Relaxed structures: Ti4IrCo

Shear strain was applied to Ti4IrCo between [100] and [001]. The strain is the decrease of the right angle between them, in hundredths of a radian. Only the atoms relaxed in the strained cells.

Ti4IrCo (P4/mmm), +1.2% shear strain between [100] and [001], spin-polarized, relaxed in PBEsol (VASP):
{"group": "P2/m", "cell": {"a": 2.999, "b": 2.999, "c": 9.554, "beta": 90.69}, "sites": [["Co", "1a", 0, 0, 0], ["Ir", "1h", 0.5, 0.5, 0.5], ["Ti", "2m", 0.0019, 0, 0.6669], ["Ti", "2n", 0.495, 0.5, 0.152]]}

Ti4IrCo (P4/mmm), +2.4% shear strain between [100] and [001], spin-polarized, relaxed in PBEsol (VASP):
{"group": "P2/m", "cell": {"a": 2.999, "b": 2.999, "c": 9.554, "beta": 91.38}, "sites": [["Co", "1a", 0, 0, 0], ["Ir", "1h", 0.5, 0.5, 0.5], ["Ti", "2m", 0.0037, 0, 0.6669], ["Ti", "2n", 0.4899, 0.5, 0.152]]}

Ti4IrCo (P4/mmm), +3.6% shear strain between [100] and [001], spin-polarized, relaxed in PBEsol (VASP):
{"group": "P2/m", "cell": {"a": 2.999, "b": 2.999, "c": 9.555, "beta": 92.06}, "sites": [["Co", "1a", 0, 0, 0], ["Ir", "1h", 0.5, 0.5, 0.5], ["Ti", "2m", 0.0056, 0, 0.6669], ["Ti", "2n", 0.4851, 0.5, 0.1519]]}
